Relaxed structures: NiC2N2SeS

In NiC2N2SeS, every Ni atom was replaced by Mn, Fe or Co. Each began in the structure of NiC2N2SeS, and the atoms and the lattice relaxed within its symmetry.

NiC2N2SeS (Cm), spin-polarized, relaxed in vdW-DF2 (VASP):
{"group": "Cm", "cell": {"a": 10.726, "b": 3.908, "c": 6.188, "beta": 98.71}, "sites": [["C", "2a", 0.2481, 0, 0.7889], ["C", "2a", 0.2579, 0.5, 0.2133], ["N", "2a", 0.1464, 0, 0.8377], ["N", "2a", 0.3565, 0.5, 0.1542], ["Ni", "2a", 0.0003, 0, 0.9943], ["S", "2a", 0.3935, 0, 0.7285], ["Se", "2a", 0.0973, 0.5, 0.2831]]}

NiC2N2SeS (Cm), spin-polarized, relaxed in LDA (CP2K):
{"group": "Cm", "cell": {"a": 10.323, "b": 3.59, "c": 6.061, "beta": 107.04}, "sites": [["C", "2a", 0.2312, 0, 0.7909], ["C", "2a", 0.2752, 0.5, 0.2136], ["N", "2a", 0.1285, 0, 0.838], ["N", "2a", 0.3732, 0.5, 0.1535], ["Ni", "2a", 0.4973, 0.5, 0.9894], ["S", "2a", 0.378, 0, 0.7392], ["Se", "2a", 0.1166, 0.5, 0.2755]]}

MnC2N2SeS (Cm), spin-polarized, not the ground state, relaxed in rVV10 (our DFT code):
{"group": "Cm", "cell": {"a": 10.814, "b": 3.996, "c": 6.121, "beta": 99.07}, "sites": [["C", "2a", 0.2508, 0, 0.7801], ["C", "2a", 0.2538, 0.5, 0.22], ["Mn", "2a", 0.001, 0, 0.994], ["N", "2a", 0.1501, 0, 0.8314], ["N", "2a", 0.3515, 0.5, 0.1586], ["S", "2a", 0.392, 0, 0.7118], ["Se", "2a", 0.1008, 0.5, 0.3041]]}

MnC2N2SeS (Cm), spin-polarized, not the ground state, relaxed in vdW-DF2 (VASP):
{"group": "Cm", "cell": {"a": 10.938, "b": 4.152, "c": 6.273, "beta": 98.11}, "sites": [["C", "2a", 0.2506, 0, 0.7823], ["C", "2a", 0.2541, 0.5, 0.2167], ["Mn", "2a", 0.0024, 0, 0.9964], ["N", "2a", 0.1509, 0, 0.8338], ["N", "2a", 0.3508, 0.5, 0.1556], ["S", "2a", 0.3903, 0, 0.7139], ["Se", "2a", 0.1008, 0.5, 0.3013]]}

MnC2N2SeS (Cm), spin-polarized, not the ground state, relaxed in LDA (CP2K):
{"group": "Cm", "cell": {"a": 10.598, "b": 3.848, "c": 6.05, "beta": 102.7}, "sites": [["C", "2a", 0.2448, 0, 0.7823], ["C", "2a", 0.26, 0.5, 0.219], ["Mn", "2a", 0.4995, 0.5, 0.9915], ["N", "2a", 0.143, 0, 0.8309], ["N", "2a", 0.3585, 0.5, 0.1598], ["S", "2a", 0.386, 0, 0.7189], ["Se", "2a", 0.1082, 0.5, 0.2975]]}

FeC2N2SeS (Cm), spin-polarized, not the ground state, relaxed in rVV10 (our DFT code):
{"group": "Cm", "cell": {"a": 10.701, "b": 3.78, "c": 6.115, "beta": 98.94}, "sites": [["C", "2a", 0.2494, 0, 0.7828], ["C", "2a", 0.2563, 0.5, 0.2205], ["Fe", "2a", 0.4989, 0.5, 0.9893], ["N", "2a", 0.1476, 0, 0.8345], ["N", "2a", 0.355, 0.5, 0.1581], ["S", "2a", 0.3939, 0, 0.7198], ["Se", "2a", 0.099, 0.5, 0.295]]}

CoC2N2SeS (Cm), spin-polarized, relaxed in rVV10 (our DFT code) (doubtful):
{"group": "Cm", "cell": {"a": 10.413, "b": 3.732, "c": 5.948, "beta": 102.57}, "sites": [["C", "2a", 0.2401, 0, 0.7897], ["C", "2a", 0.2665, 0.5, 0.2149], ["Co", "2a", 0.4991, 0.5, 0.9934], ["N", "2a", 0.1377, 0, 0.8432], ["N", "2a", 0.3648, 0.5, 0.1491], ["S", "2a", 0.3898, 0, 0.7346], ["Se", "2a", 0.102, 0.5, 0.275]]}

CoC2N2SeS (Cm), spin-polarized, relaxed in vdW-DF2 (VASP) (doubtful):
{"group": "Cm", "cell": {"a": 10.57, "b": 3.868, "c": 6.105, "beta": 99.8}, "sites": [["C", "2a", 0.2446, 0, 0.7923], ["C", "2a", 0.262, 0.5, 0.211], ["Co", "2a", 0.0002, 0, 0.9958], ["N", "2a", 0.1426, 0, 0.8445], ["N", "2a", 0.3608, 0.5, 0.149], ["S", "2a", 0.3923, 0, 0.7336], ["Se", "2a", 0.0975, 0.5, 0.2738]]}
